Relaxed structures from a DFT study of Pd on Si's site in Si3N4 (P31c)

They can include metastable forms and reference structures, such as a clean host or a free molecule. Learned potentials proposed many of the starting structures, and made any amorphous part.

A periodic cell (N48PdSi35, charge -2), relaxed in HSE06:
84
Lattice="3.8763 -6.7139 5.6197 -7.7525 0 5.6197 -3.8763 -6.7139 -5.6197" pbc="T T T"
N -3.839 -6.778 -3.981
N -2.668 -8.893 -2.614
N -2.617 -4.591 -2.604
N -6.379 -6.766 -2.541
N -4.995 -9.348 -1.27
N -1.017 -6.308 -1.28
N -1.154 -2.646 -1.284
Si -3.487 -8.44 -1.151
N -3.873 -6.71 -1.186
N -8.827 -6.37 -1.228
Si -5.511 -6.153 -1.157
Si -2.567 -5.569 -1.167
N -5.649 -4.42 -1.174
Si -6.154 -9.592 -0.006
Si -7.975 -7.258 0.008
Si -0.197 -7.198 -0.036
Si -5.233 -3.282 0.032
Si -2.303 -2.874 0.011
Pd -0.959 -10.013 0.201
N -2.58 -8.746 0.218
N -6.324 -6.753 0.237
N -2.685 -4.563 0.222
N -5.567 -9.026 1.546
N -8.77 -7.03 1.544
N -1.012 -6.991 1.508
N -1.678 -2.31 1.539
Si -10.293 -7.886 1.644
Si -2.513 -7.856 1.621
N -5.017 -4.089 1.556
Si 0.251 -11.782 1.71
Si -5.485 -7.289 1.656
N -3.858 -6.712 1.675
Si -3.547 -5.017 1.658
Si -1.631 -0.548 1.653
N -1.32 -11.249 1.775
N -3.917 -11.204 2.542
N -7.749 -4.467 2.459
N 0.003 -4.504 2.451
Si -4.121 -12.88 2.85
Si -5.236 -10.16 2.819
Si -7.966 -6.151 2.81
Si -0.208 -6.187 2.803
Si 1.597 -3.874 2.787
Si -6.181 -3.828 2.796
Si -9.104 -3.434 2.78
Si -1.306 -3.445 2.806
Si -2.341 -10.587 2.876
N -6.521 -11.309 3.025
N -2.625 -8.864 3.032
N 1.349 -6.891 3.032
N -6.308 -6.647 3.024
N -2.61 -4.59 3.035
N -6.552 -2.144 3.017
N 2.254 -4.606 4.086
N -4.96 -9.362 4.341
N -1.024 -6.412 4.349
N -5.539 -4.381 4.31
Si -3.52 -8.413 4.441
Si 2.219 -6.2 4.385
Si -6.528 -12.283 4.457
N -3.857 -6.71 4.463
Si -5.484 -6.11 4.458
Si -2.541 -5.582 4.456
Si -7.433 -1.725 4.453
N -7.543 -8.692 4.936
N -0.012 -8.964 5.325
N -3.849 -2.219 5.276
Si -6.185 -9.507 5.554
Si -0.222 -7.275 5.631
Si -5.191 -3.261 5.579
N -6.734 -11.188 5.823
N -2.614 -8.806 5.85
N 1.424 -6.794 5.82
N -2.664 -4.566 5.839
N -6.473 -2.124 5.812
N -6.306 -6.61 5.872
N -5.539 -9.026 7.104
N -5.026 -4.066 7.081
N -1.036 -7.014 7.17
Si -2.57 -7.819 7.269
Si -5.523 -7.291 7.252
N -3.888 -6.7 7.281
Si -3.589 -4.991 7.266
N -3.884 -6.767 10.081

A periodic cell (N48PdSi35), relaxed in HSE06:
84
Lattice="3.8763 -6.7139 5.6197 -7.7525 0 5.6197 -3.8763 -6.7139 -5.6197" pbc="T T T"
N -3.865 -6.758 -3.984
N -2.659 -8.877 -2.613
N -6.366 -6.732 -2.568
N -2.626 -4.587 -2.63
N -1.862 -11.281 -1.333
N -5.011 -9.339 -1.277
N -1.023 -6.311 -1.292
N -5.61 -4.411 -1.26
N -1.165 -2.622 -1.283
Si -3.521 -8.42 -1.18
N -3.881 -6.707 -1.197
N -8.816 -6.369 -1.248
Si -5.518 -6.146 -1.17
Si -2.582 -5.564 -1.186
Pd -1.003 -10.038 -0.084
Si -6.171 -9.586 -0.011
Si -7.982 -7.254 0.004
Si -0.213 -7.07 0.014
Si -5.234 -3.285 -0.002
Si -2.313 -2.877 0.004
N -2.527 -8.724 0.157
N -6.334 -6.736 0.224
N -2.689 -4.566 0.204
N -5.563 -9.021 1.53
N -8.79 -7.002 1.532
N -1.022 -6.974 1.537
N -5.035 -4.098 1.528
N -1.691 -2.327 1.538
N -1.274 -11.073 1.628
Si -10.302 -7.863 1.634
Si -2.527 -7.837 1.609
Si -5.499 -7.287 1.642
N -3.867 -6.718 1.638
Si -3.56 -5.015 1.637
Si 0.262 -11.772 1.673
Si -1.64 -0.594 1.662
N -0.022 -4.492 2.448
N -3.919 -11.206 2.504
N -7.75 -4.456 2.463
Si -4.119 -12.885 2.825
Si -2.353 -10.571 2.817
Si -5.238 -10.157 2.793
Si -0.227 -6.16 2.831
Si -7.968 -6.136 2.794
Si 1.54 -3.854 2.79
Si -6.177 -3.815 2.793
Si -9.097 -3.426 2.799
Si -1.344 -3.446 2.809
N -6.54 -11.289 3.022
N -2.648 -8.861 2.994
N 1.385 -6.771 3.026
N -6.325 -6.672 3.028
N -2.63 -4.599 3.025
N -6.559 -2.134 3.013
N -4.98 -9.347 4.321
N -5.545 -4.375 4.315
Si -6.493 -12.294 4.424
Si -3.521 -8.403 4.42
N -3.868 -6.71 4.447
N -1.031 -6.407 4.358
Si -5.487 -6.101 4.442
Si -7.437 -1.713 4.448
Si 2.202 -6.231 4.453
Si -2.556 -5.581 4.451
N -7.557 -8.672 5.19
N -0.016 -8.965 5.304
N -3.87 -2.221 5.302
Si -6.104 -9.525 5.592
Si -0.242 -7.286 5.634
Si -5.211 -3.267 5.606
N -6.754 -11.172 5.768
N -2.621 -8.814 5.825
N 1.41 -6.815 5.849
N -2.68 -4.559 5.828
N -6.49 -2.116 5.818
N -6.306 -6.59 5.873
N -5.536 -9.005 7.13
N -5.044 -4.085 7.137
N -1.043 -7.022 7.164
Si -3.579 -4.995 7.248
Si -2.572 -7.83 7.254
Si -5.506 -7.26 7.254
N -3.877 -6.698 7.268
N -3.892 -6.732 10.077

A periodic cell (N48PdSi35, charge +2), relaxed in DD-RSH-CAM:
84
Lattice="3.8763 -6.7139 5.6197 -7.7525 0 5.6197 -3.8763 -6.7139 -5.6197" pbc="T T T"
N -3.877 -6.734 -3.977
N -2.658 -8.87 -2.616
N -6.326 -6.665 -2.591
N -2.59 -4.613 -2.603
N -1.742 -11.229 -1.403
N -5.017 -9.346 -1.274
N -1.027 -6.377 -1.278
N -5.568 -4.406 -1.251
N -1.159 -2.615 -1.261
Si -3.539 -8.443 -1.191
N -3.862 -6.734 -1.174
N -8.793 -6.362 -1.249
Si -5.497 -6.15 -1.156
Si -2.568 -5.591 -1.158
Pd -1.068 -10.126 -0.019
Si -6.175 -9.593 -0.001
Si -7.975 -7.257 0.008
Si -0.247 -7.102 0.043
Si -5.209 -3.271 0.024
Si -2.308 -2.89 0.016
N -2.546 -8.805 0.192
N -6.326 -6.749 0.216
N -2.685 -4.576 0.211
N -5.556 -9.027 1.532
N -8.793 -6.988 1.53
N -5.029 -4.106 1.538
N -1.692 -2.319 1.544
Si -10.297 -7.847 1.629
Si -5.498 -7.296 1.637
N -1.028 -7.006 1.559
N -3.863 -6.732 1.635
Si -3.56 -5.023 1.643
Si 0.347 -11.788 1.7
N -1.144 -10.839 1.69
Si -2.545 -7.845 1.654
Si -1.641 -0.598 1.657
N -3.898 -11.191 2.519
N -7.744 -4.473 2.504
N -0.03 -4.489 2.475
Si 1.521 -3.827 2.714
Si -4.103 -12.877 2.824
Si -5.241 -10.152 2.797
Si -7.964 -6.152 2.805
Si -0.242 -6.155 2.848
Si -6.17 -3.829 2.804
Si -9.068 -3.437 2.842
Si -1.364 -3.445 2.815
Si -2.382 -10.526 2.903
N -6.525 -11.302 3.016
N -2.674 -8.846 3.039
N -6.327 -6.69 3.019
N 1.405 -6.709 3.015
N -2.623 -4.617 3.025
N -6.559 -2.149 3.018
N -5.003 -9.35 4.345
N -5.555 -4.396 4.332
Si -6.471 -12.318 4.403
N -1.029 -6.406 4.368
Si 2.251 -6.254 4.44
Si -5.497 -6.121 4.427
Si -3.54 -8.388 4.466
N -3.879 -6.705 4.46
Si -2.559 -5.585 4.458
Si -7.42 -1.73 4.456
N 0.005 -8.949 5.333
N -7.624 -8.797 5.313
N -3.868 -2.223 5.317
Si -6.071 -9.575 5.639
Si -0.229 -7.269 5.643
Si -5.203 -3.27 5.599
N -6.788 -11.198 5.767
N -2.608 -8.815 5.838
N 1.43 -6.757 5.841
N -6.323 -6.73 5.831
N -2.685 -4.562 5.829
N -6.48 -2.114 5.829
N -5.047 -4.109 7.12
N -5.542 -9.031 7.168
N -1.029 -7.016 7.173
Si -3.572 -5.009 7.242
Si -2.556 -7.835 7.269
Si -5.491 -7.284 7.257
N -3.874 -6.711 7.27
N -3.868 -6.746 10.076

A periodic cell (N48PdSi35, charge +1, net moment 1 μB), relaxed in DD-RSH-CAM:
84
Lattice="3.8763 -6.7139 5.6197 -7.7525 0 5.6197 -3.8763 -6.7139 -5.6197" pbc="T T T"
N -3.87 -6.747 -3.987
N -2.661 -8.871 -2.622
N -6.342 -6.686 -2.591
N -2.605 -4.599 -2.625
N -1.79 -11.253 -1.376
N -5.012 -9.338 -1.281
N -8.806 -6.362 -1.252
N -1.022 -6.338 -1.293
N -1.162 -2.617 -1.279
Si -3.527 -8.428 -1.19
N -3.87 -6.718 -1.192
Si -5.506 -6.145 -1.168
Si -2.573 -5.576 -1.18
N -5.59 -4.407 -1.25
Pd -1.038 -10.081 -0.053
Si -6.171 -9.588 -0.011
Si -7.977 -7.254 0.002
Si -0.224 -7.087 0.016
Si -5.222 -3.273 0.01
Si -2.31 -2.881 0.005
N -2.537 -8.764 0.17
N -6.328 -6.747 0.212
N -2.69 -4.567 0.197
N -5.559 -9.022 1.526
N -8.79 -6.991 1.526
N -1.02 -6.991 1.538
N -5.03 -4.098 1.529
N -1.69 -2.323 1.536
Si -10.298 -7.853 1.624
Si -2.534 -7.838 1.622
Si -5.496 -7.289 1.633
N -3.864 -6.722 1.629
Si -3.559 -5.016 1.633
Si 0.304 -11.783 1.683
N -1.225 -10.979 1.654
Si -1.639 -0.597 1.651
N -3.909 -11.195 2.517
N -7.745 -4.459 2.484
N -0.022 -4.487 2.466
Si 1.535 -3.837 2.746
Si -4.111 -12.877 2.823
Si -5.24 -10.151 2.792
Si -0.232 -6.157 2.831
Si -7.963 -6.138 2.793
Si -6.172 -3.817 2.794
Si -9.082 -3.427 2.811
Si -1.352 -3.445 2.809
Si -2.37 -10.55 2.868
N -6.529 -11.296 3.011
N -2.66 -8.854 3.006
N -6.322 -6.671 3.015
N 1.4 -6.731 3.011
N -2.62 -4.611 3.014
N -6.563 -2.138 3.008
N -4.991 -9.342 4.327
N -5.549 -4.381 4.318
Si -6.484 -12.301 4.41
Si -3.528 -8.394 4.435
N -3.869 -6.706 4.444
N -1.028 -6.405 4.354
Si 2.229 -6.24 4.439
Si -5.488 -6.106 4.429
Si -2.555 -5.581 4.446
Si -7.429 -1.719 4.445
N -7.594 -8.731 5.229
N -0.004 -8.953 5.322
N -3.866 -2.219 5.311
Si -6.094 -9.543 5.604
Si -0.235 -7.274 5.633
Si -5.205 -3.265 5.597
N -6.781 -11.178 5.763
N -2.611 -8.806 5.824
N 1.422 -6.785 5.837
N -6.31 -6.658 5.842
N -2.684 -4.558 5.819
N -6.481 -2.11 5.815
N -5.543 -9.014 7.139
N -5.044 -4.093 7.122
Si -5.497 -7.267 7.247
N -1.033 -7.014 7.164
Si -3.573 -4.999 7.237
Si -2.562 -7.828 7.256
N -3.874 -6.701 7.261
N -3.879 -6.737 10.07

A periodic cell (N48PdSi35, net moment 2 μB), relaxed in DD-RSH-CAM:
84
Lattice="3.8763 -6.7139 5.6197 -7.7525 0 5.6197 -3.8763 -6.7139 -5.6197" pbc="T T T"
N -3.871 -6.746 -3.977
N -2.681 -8.883 -2.622
N -6.348 -6.695 -2.574
N -2.591 -4.613 -2.608
N -5.016 -9.346 -1.273
N -1.02 -6.341 -1.273
N -1.162 -2.629 -1.269
Si -3.527 -8.433 -1.178
N -3.873 -6.715 -1.181
N -8.815 -6.365 -1.236
Si -5.51 -6.145 -1.152
Si -2.567 -5.58 -1.164
N -5.62 -4.411 -1.195
Pd -1.067 -10.077 -0.001
Si -6.172 -9.589 -0.001
Si -7.982 -7.256 0.014
Si -0.217 -7.134 0.018
Si -5.23 -3.272 0.035
Si -2.314 -2.882 0.014
N -2.567 -8.762 0.189
N -6.331 -6.755 0.227
N -2.696 -4.568 0.214
N -5.565 -9.026 1.542
N -8.79 -7.005 1.542
N -1.029 -7.007 1.539
N -1.693 -2.32 1.543
Si -10.308 -7.857 1.637
Si -2.544 -7.848 1.63
Si -5.501 -7.292 1.65
N -3.872 -6.72 1.649
Si -3.562 -5.018 1.649
N -5.028 -4.092 1.553
Si 0.283 -11.77 1.71
Si -1.642 -0.585 1.653
N -1.207 -10.977 1.751
N -3.905 -11.193 2.543
N -7.744 -4.466 2.492
N -0.029 -4.503 2.453
Si 1.539 -3.857 2.745
Si -4.114 -12.871 2.84
Si -5.238 -10.156 2.811
Si -0.231 -6.175 2.826
Si -7.971 -6.145 2.811
Si -6.178 -3.818 2.806
Si -1.343 -3.45 2.811
Si -9.085 -3.436 2.816
Si -2.355 -10.551 2.901
N -6.526 -11.305 3.018
N -2.667 -8.851 3.029
N 1.371 -6.802 3.016
N -6.325 -6.668 3.028
N -2.622 -4.608 3.028
N -6.565 -2.139 3.017
N 2.136 -4.57 4.149
N -4.992 -9.349 4.345
N -5.552 -4.382 4.323
Si -6.503 -12.298 4.43
N -1.03 -6.407 4.36
Si 2.217 -6.224 4.409
Si -5.492 -6.109 4.447
Si -3.537 -8.397 4.451
N -3.872 -6.705 4.459
Si -2.555 -5.583 4.456
Si -7.436 -1.718 4.454
N -7.585 -8.734 5.175
N -0.011 -8.955 5.339
N -3.867 -2.219 5.31
Si -6.128 -9.542 5.606
Si -0.231 -7.27 5.641
Si -5.207 -3.262 5.595
N -6.79 -11.184 5.783
N -2.614 -8.8 5.843
N 1.422 -6.778 5.833
N -2.683 -4.56 5.83
N -6.481 -2.107 5.819
N -6.31 -6.655 5.855
N -5.539 -9.031 7.14
N -5.046 -4.088 7.103
N -1.035 -7.01 7.175
Si -3.584 -4.997 7.249
Si -2.567 -7.82 7.27
Si -5.51 -7.287 7.254
N -3.885 -6.701 7.274
N -3.889 -6.747 10.074

A periodic cell (N48PdSi35, charge -1, net moment 1 μB), relaxed in DD-RSH-CAM:
84
Lattice="3.8763 -6.7139 5.6197 -7.7525 0 5.6197 -3.8763 -6.7139 -5.6197" pbc="T T T"
N -3.852 -6.771 -3.981
N -2.674 -8.891 -2.619
N -6.364 -6.743 -2.554
N -2.6 -4.608 -2.612
N -1.704 -11.277 -1.446
N -5.002 -9.349 -1.271
N -1.013 -6.317 -1.281
N -1.158 -2.635 -1.28
Si -3.504 -8.436 -1.165
N -3.87 -6.713 -1.187
N -8.819 -6.373 -1.228
Si -5.508 -6.154 -1.156
Si -2.563 -5.576 -1.17
N -5.633 -4.421 -1.182
Si -6.159 -9.594 -0.001
Si -7.975 -7.264 0.015
Si -0.193 -7.173 -0.029
Si -5.228 -3.283 0.034
Si -2.305 -2.882 0.012
Pd -1.002 -10.049 0.07
N -2.557 -8.752 0.192
N -6.323 -6.766 0.228
N -2.691 -4.568 0.214
N -5.558 -9.031 1.545
N -8.777 -7.018 1.544
N -1 -7.021 1.519
N -1.682 -2.324 1.541
Si -10.297 -7.874 1.64
Si -2.524 -7.856 1.617
N -5.019 -4.092 1.558
Si 0.256 -11.783 1.714
Si -5.487 -7.295 1.65
N -3.858 -6.721 1.654
Si -3.551 -5.021 1.651
Si -1.633 -0.578 1.658
N -1.275 -11.145 1.765
N -7.744 -4.462 2.479
N -0.006 -4.505 2.463
N -3.909 -11.21 2.55
Si -4.114 -12.884 2.848
Si -5.228 -10.164 2.816
Si -0.213 -6.184 2.811
Si -7.964 -6.144 2.808
Si 1.573 -3.866 2.783
Si -6.176 -3.824 2.805
Si -1.32 -3.452 2.811
Si -9.097 -3.435 2.794
Si -2.343 -10.586 2.885
N -6.518 -11.311 3.02
N -2.644 -8.869 3.019
N 1.384 -6.807 3.019
N -6.307 -6.647 3.018
N -2.606 -4.61 3.026
N -6.56 -2.143 3.015
N -4.961 -9.361 4.341
N -5.542 -4.383 4.322
Si -6.509 -12.29 4.444
Si -3.516 -8.411 4.437
N -1.019 -6.417 4.352
Si 2.22 -6.201 4.416
Si -5.479 -6.112 4.448
N -3.857 -6.713 4.454
Si -2.541 -5.59 4.453
Si -7.433 -1.719 4.451
N -7.548 -8.7 5.001
N -0.008 -8.966 5.337
N -3.857 -2.227 5.309
Si -6.155 -9.511 5.563
Si -0.223 -7.28 5.638
Si -5.199 -3.268 5.598
N -6.782 -11.174 5.796
N -2.605 -8.804 5.841
N 1.427 -6.8 5.83
N -2.672 -4.566 5.829
N -6.473 -2.116 5.813
N -6.296 -6.64 5.857
N -5.553 -9.024 7.12
N -5.033 -4.087 7.107
N -1.031 -7.018 7.173
Si -2.563 -7.824 7.266
Si -5.508 -7.285 7.25
N -3.877 -6.704 7.272
Si -3.576 -4.999 7.254
N -3.886 -6.75 10.077

A periodic cell (N48PdSi35, charge -2, net moment 2 μB), relaxed in DD-RSH-CAM:
84
Lattice="3.8763 -6.7139 5.6197 -7.7525 0 5.6197 -3.8763 -6.7139 -5.6197" pbc="T T T"
N -3.856 -6.737 -3.987
N -2.707 -8.883 -2.611
N -6.342 -6.682 -2.59
N -2.552 -4.632 -2.593
N -5.044 -9.328 -1.288
N -8.787 -6.396 -1.266
N -1.029 -6.391 -1.258
N -1.146 -2.642 -1.272
Si -3.585 -8.372 -1.167
N -3.905 -6.655 -1.218
Si -5.524 -6.101 -1.164
Si -2.556 -5.583 -1.159
N -5.657 -4.378 -1.168
Pd -1.499 -10.148 -0.069
Si -6.171 -9.591 0.005
Si -7.973 -7.254 0.003
Si -0.223 -7.273 0.017
Si -5.237 -3.245 0.037
Si -2.304 -2.879 0.007
N -6.328 -6.745 0.22
N -2.691 -4.558 0.222
N -2.811 -8.616 0.26
N -8.769 -7.038 1.545
N -1.059 -6.987 1.536
N -1.678 -2.308 1.533
N -5.594 -9.015 1.553
Si -10.306 -7.857 1.64
N -5.022 -4.051 1.555
Si -1.62 -0.556 1.636
Si 0.313 -11.729 1.679
Si -2.593 -7.789 1.655
Si -5.513 -7.276 1.658
N -3.914 -6.649 1.713
Si -3.567 -4.984 1.662
N -1.099 -10.881 1.819
N -3.866 -11.167 2.531
N -7.73 -4.485 2.509
N -0.005 -4.509 2.488
Si 1.58 -3.867 2.727
Si -4.102 -12.845 2.826
Si -5.217 -10.147 2.824
Si -7.986 -6.164 2.833
Si -0.228 -6.201 2.813
Si -6.176 -3.825 2.804
Si -9.077 -3.45 2.8
Si -1.324 -3.444 2.811
Si -2.293 -10.509 2.882
N -6.472 -11.335 3.015
N -2.686 -8.817 3.05
N 1.332 -6.911 3.016
N -6.337 -6.67 3.04
N -2.617 -4.587 3.035
N -6.55 -2.147 3.016
N 2.389 -4.684 3.914
Si 2.257 -6.259 4.337
N -5.546 -4.386 4.315
N -5.012 -9.344 4.354
N -1.033 -6.4 4.36
Si -6.471 -12.306 4.463
Si -3.568 -8.4 4.466
N -3.881 -6.696 4.484
Si -5.511 -6.12 4.467
Si -2.56 -5.576 4.463
Si -7.42 -1.734 4.455
N -7.644 -8.852 5.266
N -0.003 -8.942 5.342
N -3.853 -2.212 5.281
Si -6.204 -9.607 5.614
Si -0.218 -7.253 5.632
Si -5.188 -3.251 5.567
N 1.438 -6.75 5.806
N -2.68 -4.56 5.842
N -6.47 -2.118 5.818
N -6.549 -11.303 5.852
N -2.616 -8.778 5.852
N -6.327 -6.668 5.864
N -5.501 -9.057 7.128
N -5.03 -4.055 7.057
Si -5.526 -7.329 7.242
N -1.029 -6.995 7.165
Si -2.57 -7.804 7.277
N -3.9 -6.699 7.29
Si -3.596 -4.988 7.286
N -3.854 -6.785 10.073

A periodic cell (N48PdSi35, charge -3, net moment 1 μB), relaxed in DD-RSH-CAM:
84
Lattice="3.8763 -6.7139 5.6197 -7.7525 0 5.6197 -3.8763 -6.7139 -5.6197" pbc="T T T"
N -3.842 -6.753 -4.024
N -2.715 -8.865 -2.645
N -6.357 -6.706 -2.588
N -2.512 -4.652 -2.614
N -5.038 -9.322 -1.295
N -3.915 -6.629 -1.265
N -8.786 -6.407 -1.268
N -1.024 -6.389 -1.256
N -1.144 -2.647 -1.278
Si -3.568 -8.363 -1.19
Si -5.527 -6.086 -1.183
Si -2.554 -5.584 -1.173
N -5.726 -4.37 -1.134
Pd -1.673 -10.161 -0.016
Si -6.157 -9.586 0.001
Si -7.959 -7.256 -0.001
Si -0.235 -7.305 0.014
Si -5.253 -3.244 0.041
Si -2.306 -2.876 0.002
N -2.853 -8.503 0.247
N -6.315 -6.751 0.214
N -2.69 -4.558 0.214
N -8.76 -7.038 1.537
N -1.049 -6.975 1.546
N -1.68 -2.307 1.528
N -5.592 -9.016 1.556
Si -10.301 -7.86 1.616
N -5.008 -4.031 1.565
Si -1.613 -0.544 1.633
Si 0.315 -11.748 1.67
Si -2.586 -7.774 1.66
Si -5.502 -7.273 1.653
N -3.914 -6.626 1.742
Si -3.56 -4.972 1.662
N -1.101 -11.031 1.928
N -3.874 -11.171 2.536
N -7.712 -4.483 2.503
N 0.012 -4.496 2.501
Si -4.102 -12.85 2.826
Si -5.217 -10.145 2.831
Si -7.988 -6.162 2.834
Si -0.208 -6.189 2.812
Si -6.165 -3.821 2.809
Si 1.604 -3.844 2.781
Si -9.066 -3.454 2.786
Si -1.311 -3.438 2.807
Si -2.296 -10.513 2.876
N -6.47 -11.336 3.015
N 1.347 -6.908 3.02
N -6.336 -6.671 3.035
N -2.607 -4.582 3.036
N -6.547 -2.144 3.011
N -2.694 -8.813 3.051
N 2.404 -4.686 3.936
Si 2.269 -6.246 4.348
N -5.536 -4.389 4.318
N -5.023 -9.342 4.36
N -1.026 -6.393 4.359
Si -7.418 -1.737 4.448
Si -6.467 -12.302 4.467
Si -3.577 -8.405 4.466
N -3.879 -6.695 4.488
Si -5.515 -6.127 4.468
Si -2.556 -5.575 4.462
N -7.679 -8.873 5.257
N -0.011 -8.949 5.333
N -3.844 -2.217 5.281
Si -6.246 -9.609 5.612
Si -0.215 -7.259 5.625
Si -5.179 -3.256 5.574
N 1.441 -6.782 5.798
N -2.676 -4.559 5.842
N -6.458 -2.124 5.8
N -6.518 -11.315 5.858
N -2.62 -8.767 5.854
N -6.332 -6.672 5.862
N -5.504 -9.057 7.122
N -5.023 -4.046 7.072
Si -5.529 -7.329 7.239
N -1.028 -6.995 7.159
Si -2.57 -7.798 7.275
N -3.899 -6.696 7.285
Si -3.595 -4.985 7.287
N -3.842 -6.789 10.067

A periodic cell (N48PdSi35, charge -2), relaxed in DD-RSH-CAM:
84
Lattice="3.8763 -6.7139 5.6197 -7.7525 0 5.6197 -3.8763 -6.7139 -5.6197" pbc="T T T"
N -3.841 -6.777 -3.984
N -2.68 -8.897 -2.62
N -2.606 -4.601 -2.608
N -6.374 -6.756 -2.548
N -4.999 -9.348 -1.27
N -1.016 -6.312 -1.278
N -1.155 -2.645 -1.282
Si -3.493 -8.436 -1.154
N -3.874 -6.706 -1.192
N -8.826 -6.374 -1.227
Si -5.511 -6.151 -1.159
Si -2.566 -5.572 -1.168
N -5.647 -4.418 -1.17
Si -6.156 -9.593 -0.002
Si -7.976 -7.26 0.012
Si -0.191 -7.193 -0.032
Si -5.232 -3.279 0.035
Si -2.304 -2.875 0.013
Pd -0.971 -10.005 0.196
N -2.585 -8.728 0.212
N -6.323 -6.761 0.231
N -2.694 -4.562 0.218
N -5.566 -9.027 1.548
N -8.771 -7.029 1.548
N -1.011 -6.994 1.511
N -1.679 -2.315 1.54
Si -10.296 -7.885 1.642
Si -2.52 -7.85 1.616
N -5.019 -4.086 1.558
Si -1.63 -0.554 1.649
Si 0.252 -11.783 1.71
Si -5.486 -7.289 1.653
N -3.862 -6.708 1.672
Si -3.55 -5.016 1.656
N -1.308 -11.232 1.785
N -7.747 -4.467 2.476
N 0 -4.507 2.463
N -3.913 -11.205 2.558
Si -5.232 -10.162 2.821
Si -0.209 -6.189 2.805
Si -7.966 -6.149 2.814
Si 1.593 -3.879 2.786
Si -6.181 -3.827 2.799
Si -9.102 -3.436 2.784
Si -1.307 -3.448 2.809
Si -4.12 -12.88 2.852
Si -2.339 -10.588 2.881
N -6.513 -11.316 3.019
N -2.637 -8.866 3.025
N 1.351 -6.885 3.022
N -6.306 -6.641 3.02
N -2.605 -4.598 3.03
N -6.561 -2.146 3.01
N 2.252 -4.617 4.075
N -4.962 -9.359 4.341
N -5.539 -4.379 4.311
Si -3.521 -8.412 4.437
N -1.022 -6.414 4.351
Si 2.22 -6.205 4.378
Si -6.528 -12.284 4.454
N -3.857 -6.709 4.458
Si -5.482 -6.108 4.454
Si -2.54 -5.584 4.454
Si -7.432 -1.724 4.45
N -7.54 -8.691 4.97
N -0.011 -8.964 5.34
N -3.85 -2.22 5.293
Si -6.18 -9.51 5.558
Si -0.22 -7.276 5.634
Si -5.192 -3.261 5.584
N -6.743 -11.187 5.819
N -2.608 -8.799 5.843
N 1.428 -6.803 5.814
N -2.672 -4.565 5.833
N -6.467 -2.118 5.807
N -6.298 -6.615 5.866
N -5.538 -9.028 7.107
N -5.028 -4.069 7.082
Si -5.52 -7.292 7.248
N -1.034 -7.014 7.172
Si -2.569 -7.818 7.266
N -3.886 -6.701 7.276
Si -3.589 -4.992 7.264
N -3.884 -6.768 10.075

A periodic cell (N48PdSi35), relaxed in DD-RSH-CAM:
84
Lattice="3.8763 -6.7139 5.6197 -7.7525 0 5.6197 -3.8763 -6.7139 -5.6197" pbc="T T T"
N -3.865 -6.757 -3.987
N -2.669 -8.88 -2.618
N -6.362 -6.72 -2.576
N -2.619 -4.596 -2.635
N -1.852 -11.281 -1.333
N -5.013 -9.339 -1.275
N -1.022 -6.314 -1.29
N -5.607 -4.41 -1.257
N -1.166 -2.623 -1.282
Si -3.523 -8.419 -1.182
N -3.88 -6.707 -1.2
N -8.816 -6.372 -1.246
Si -5.516 -6.145 -1.173
Si -2.58 -5.567 -1.187
Pd -1.009 -10.038 -0.081
Si -6.172 -9.587 -0.008
Si -7.982 -7.256 0.008
Si -0.21 -7.074 0.015
Si -5.234 -3.283 0.001
Si -2.314 -2.878 0.006
N -2.525 -8.718 0.153
N -6.331 -6.746 0.217
N -2.698 -4.564 0.199
N -5.563 -9.022 1.532
N -8.789 -7.002 1.535
N -1.021 -6.974 1.537
N -5.037 -4.096 1.53
N -1.692 -2.328 1.54
N -1.27 -11.064 1.631
Si -10.303 -7.861 1.632
Si -2.528 -7.835 1.606
Si -5.498 -7.287 1.639
N -3.868 -6.717 1.634
Si -3.562 -5.015 1.635
Si 0.261 -11.772 1.672
Si -1.639 -0.595 1.658
N -3.918 -11.205 2.52
N -7.749 -4.456 2.479
N -0.022 -4.491 2.465
Si -4.118 -12.883 2.828
Si -2.353 -10.571 2.822
Si -5.236 -10.157 2.797
Si -0.227 -6.16 2.831
Si -7.968 -6.135 2.798
Si 1.539 -3.856 2.793
Si -6.178 -3.815 2.796
Si -9.096 -3.427 2.801
Si -1.344 -3.447 2.812
N -6.532 -11.297 3.015
N -2.66 -8.863 2.989
N 1.389 -6.76 3.018
N -6.322 -6.662 3.021
N -2.623 -4.606 3.019
N -6.568 -2.136 3.007
N -4.986 -9.344 4.324
N -5.546 -4.373 4.318
Si -6.494 -12.295 4.422
Si -3.524 -8.402 4.418
N -3.868 -6.709 4.443
N -1.03 -6.408 4.358
Si 2.204 -6.231 4.448
Si -5.486 -6.1 4.439
Si -2.556 -5.583 4.447
Si -7.437 -1.712 4.445
N -7.563 -8.676 5.21
N -0.015 -8.964 5.32
N -3.87 -2.222 5.318
Si -6.109 -9.525 5.595
Si -0.24 -7.286 5.636
Si -5.211 -3.266 5.61
N -6.766 -11.17 5.762
N -2.615 -8.807 5.819
N 1.414 -6.822 5.841
N -2.689 -4.558 5.822
N -6.484 -2.109 5.813
N -6.302 -6.601 5.866
N -5.537 -9.006 7.131
N -5.046 -4.086 7.139
N -1.041 -7.021 7.165
Si -3.579 -4.997 7.245
Si -2.571 -7.829 7.252
Si -5.504 -7.26 7.251
N -3.876 -6.698 7.263
N -3.893 -6.733 10.072
